Relaxed structures: CoNi2Cu

A uniaxial stress strained CoNi2Cu along [010]. Positive strain is tensile. Indices refer to the conventional cell of the ordered crystal (P2/m). On the hexagonal axes of the simpler crystal in which Co and Cu aren't told apart, [010] is of the type <11-20>. The atoms and the rest of the lattice relaxed, so that the only stress is the imposed one.

CoNi2Cu (P2/m), -0.8% uniaxial strain along [010], spin-polarized, relaxed in PBEsol (VASP):
{"group": "P2/m", "cell": {"a": 4.312, "b": 2.423, "c": 4.332, "beta": 110.87}, "sites": [["Co", "1e", 0.5, 0.5, 0], ["Cu", "1g", 0.5, 0, 0.5], ["Ni", "1a", 0, 0, 0], ["Ni", "1f", 0, 0.5, 0.5]]}

CoNi2Cu (P2/m), -1.6% uniaxial strain along [010], spin-polarized, relaxed in PBEsol (VASP):
{"group": "P2/m", "cell": {"a": 4.327, "b": 2.403, "c": 4.345, "beta": 111.16}, "sites": [["Co", "1e", 0.5, 0.5, 0], ["Cu", "1g", 0.5, 0, 0.5], ["Ni", "1a", 0, 0, 0], ["Ni", "1f", 0, 0.5, 0.5]]}

CoNi2Cu (P2/m), -2.4% uniaxial strain along [010], spin-polarized, relaxed in PBEsol (VASP):
{"group": "P2/m", "cell": {"a": 4.341, "b": 2.384, "c": 4.359, "beta": 111.45}, "sites": [["Co", "1e", 0.5, 0.5, 0], ["Cu", "1g", 0.5, 0, 0.5], ["Ni", "1a", 0, 0, 0], ["Ni", "1f", 0, 0.5, 0.5]]}

CoNi2Cu (P2/m), -2.4% uniaxial strain along [010], other dimensions held, spin-polarized, relaxed in PBEsol (VASP):
{"group": "P2/m", "cell": {"a": 4.298, "b": 2.384, "c": 4.319, "beta": 110.58}, "sites": [["Co", "1e", 0.5, 0.5, 0], ["Cu", "1g", 0.5, 0, 0.5], ["Ni", "1a", 0, 0, 0], ["Ni", "1f", 0, 0.5, 0.5]]}
